Tetragonal Sr2AgZn from first principles

The starting structure is a calculated one from the Alexandria database (agm003163578).

The geometry is from r2SCAN (our DFT code, 500 eV cutoff) under symmetry constraints. Values from PBEsol (our DFT code) follow a separate relaxation.

Computing times, on virtual CPUs of a shared AMD EPYC server
Method | k-points | One run
r2SCAN (our DFT code) | 10×10×5 | 37 s on 1 CPU
PBEsol (our DFT code) | 10×10×5 | 22 s on 1 CPU
HSE06 (our DFT code) | 8×8×4 | 86 s on 2 CPUs
One run is the wall time to compute the 4-atom cell from scratch, at fixed geometry with those k-points, plus any analysis of its bands, orbitals and charges, which differs between methods.

The plasma energy is the unscreened one, from the bands' slopes on the Fermi surface, which was sampled on a fine grid of its own, and not on the k-mesh. It is not the plasmon's energy, which is shifted by transitions between bands. Among metals that have been measured, Drude fits to optical data mostly come within 10% of such values for simple and noble metals. They are up to about 40% lower for transition metals and their compounds, and lower still for strongly correlated ones. The mean over directions is a root mean square. The resistivity is only the part that phonons cause in a perfect, ordered crystal, by the Boltzmann equation with harmonic phonons and no thermal expansion. In tests, half of 74 compounds measured 1.1 to 2 times r2SCAN's value, or 1.2 to 2.1 times PBEsol's, in part from their defects. A quarter measured more, carbides often several times as much, and a few about a third less than was computed. The mean over directions is the inverse of the mean conductivity, and is near a polycrystal's value.

The crystal is tetragonal (P4/mmm). Its primitive cell in POSCAR format:
Sr2AgZn
1.0
3.8996 0 0
0 3.8996 0
0 0 7.7784
Zn Sr Ag
1 2 1
Direct
0.5 0.5 0.5
0 0 0.253
0 0 0.747
0.5 0.5 0

Formation energy (eV/atom): r2SCAN gives −0.187, PBEsol gives −0.172
Volume per atom (Å³): r2SCAN gives 29.57, PBEsol gives 28.25
Resistivity from phonons at 300 K (mean over directions), in μΩ cm: r2SCAN gives 25.1, PBEsol gives 23.5
Drude plasma energy (mean over directions), in eV: r2SCAN gives 5.09, PBEsol gives 4.98

It has no band gap in r2SCAN. It has none in HSE06 either. MS2 in the program VASP has no result, as its relaxation didn't settle in 14 steps.

At 0 K, r2SCAN finds no imaginary vibration in a supercell of 72 atoms.